Relaxed structures: MgS

In MgS, every Mg atom was replaced by Be, Zn or Cd. Each began in the structure of MgS, and the atoms and the lattice relaxed within its symmetry.

BeS (P63mc), relaxed in LDA (GPAW):
{"group": "P6_3mc", "cell": {"a": 3.388, "c": 5.59}, "sites": [["Be", "2b", "1/3", "2/3", 0.9981], ["S", "2b", "1/3", "2/3", 0.3719]]}
